Relaxed structures: Zr5Te4

In Zr5Te4, one Zr atom in 15 (12-fold site) was replaced by Mn, Cd or In. All runs used one cell of 27 atoms, in which the atoms and the lattice relaxed.

Mn substituting for Zr (12-fold site) in Zr5Te4 (I4/m), 1 in 15, spin-polarized, relaxed in r2SCAN:
{"group": "I4/m", "cell": {"a": 10.818, "c": 11.623}, "sites": [["Mn", "2a", 0, 0, 0], ["Te", "8h", 0.0543, 0.7171, 0], ["Te", "16i", 0.0548, 0.7207, 0.3324], ["Zr", "4e", 0, 0, 0.3329], ["Zr", "8h", 0.1303, 0.1911, 0.5], ["Zr", "16i", 0.1283, 0.1897, 0.1637]]}

Mn substituting for Zr (12-fold site) in Zr5Te4 (I4/m), 1 in 15, spin-polarized, relaxed in PBEsol:
{"group": "I4/m", "cell": {"a": 10.67, "c": 11.372}, "sites": [["Mn", "2a", 0, 0, 0], ["Te", "8h", 0.053, 0.7118, 0], ["Te", "16i", 0.0537, 0.7178, 0.3319], ["Zr", "4e", 0, 0, 0.3318], ["Zr", "8h", 0.1309, 0.1907, 0.5], ["Zr", "16i", 0.1282, 0.1884, 0.1616]]}

Mn substituting for Zr (12-fold site) in Zr5Te4 (I4/m), 1 in 15, spin-polarized, relaxed in HSE06:
{"group": "I4/m", "cell": {"a": 10.788, "c": 11.47}, "sites": [["Mn", "2a", 0, 0, 0], ["Te", "8h", 0.0539, 0.7146, 0], ["Te", "16i", 0.0534, 0.721, 0.3321], ["Zr", "4e", 0, 0, 0.3313], ["Zr", "8h", 0.1313, 0.1909, 0.5], ["Zr", "16i", 0.1306, 0.1921, 0.1635]]}

Cd substituting for Zr (12-fold site) in Zr5Te4 (I4/m), 1 in 15, relaxed in r2SCAN:
{"group": "I4/m", "cell": {"a": 10.889, "c": 11.496}, "sites": [["Cd", "2a", 0, 0, 0], ["Te", "8h", 0.0567, 0.703, 0], ["Te", "16i", 0.0552, 0.7239, 0.3298], ["Zr", "4e", 0, 0, 0.3251], ["Zr", "8h", 0.129, 0.1886, 0.5], ["Zr", "16i", 0.1295, 0.193, 0.1587]]}

Cd substituting for Zr (12-fold site) in Zr5Te4 (I4/m), 1 in 15, relaxed in PBEsol:
{"group": "I4/m", "cell": {"a": 10.757, "c": 11.253}, "sites": [["Cd", "2a", 0, 0, 0], ["Te", "8h", 0.0554, 0.6984, 0], ["Te", "16i", 0.0536, 0.7214, 0.3293], ["Zr", "4e", 0, 0, 0.3245], ["Zr", "8h", 0.1296, 0.188, 0.5], ["Zr", "16i", 0.1305, 0.1929, 0.1577]]}

Cd substituting for Zr (12-fold site) in Zr5Te4 (I4/m), 1 in 15, relaxed in HSE06:
{"group": "I4/m", "cell": {"a": 10.826, "c": 11.397}, "sites": [["Cd", "2a", 0, 0, 0], ["Te", "8h", 0.0557, 0.7031, 0], ["Te", "16i", 0.0538, 0.7233, 0.3301], ["Zr", "4e", 0, 0, 0.3257], ["Zr", "8h", 0.1304, 0.1891, 0.5], ["Zr", "16i", 0.1309, 0.1938, 0.1596]]}

In substituting for Zr (12-fold site) in Zr5Te4 (I4/m), 1 in 15, relaxed in r2SCAN:
{"group": "I4/m", "cell": {"a": 10.943, "c": 11.402}, "sites": [["In", "2a", 0, 0, 0], ["Te", "8h", 0.0603, 0.6937, 0], ["Te", "16i", 0.057, 0.727, 0.3272], ["Zr", "4e", 0, 0, 0.3151], ["Zr", "8h", 0.1261, 0.1865, 0.5], ["Zr", "16i", 0.1281, 0.1945, 0.1517]]}

In substituting for Zr (12-fold site) in Zr5Te4 (I4/m), 1 in 15, relaxed in PBEsol:
{"group": "I4/m", "cell": {"a": 10.795, "c": 11.183}, "sites": [["In", "2a", 0, 0, 0], ["Te", "8h", 0.0575, 0.6925, 0], ["Te", "16i", 0.0541, 0.7232, 0.3277], ["Zr", "4e", 0, 0, 0.318], ["Zr", "8h", 0.128, 0.1866, 0.5], ["Zr", "16i", 0.1304, 0.1944, 0.1543]]}

In substituting for Zr (12-fold site) in Zr5Te4 (I4/m), 1 in 15, relaxed in HSE06:
{"group": "I4/m", "cell": {"a": 10.876, "c": 11.295}, "sites": [["In", "2a", 0, 0, 0], ["Te", "8h", 0.0591, 0.6938, 0], ["Te", "16i", 0.0553, 0.7261, 0.3275], ["Zr", "4e", 0, 0, 0.3157], ["Zr", "8h", 0.1278, 0.187, 0.5], ["Zr", "16i", 0.1297, 0.1953, 0.1531]]}
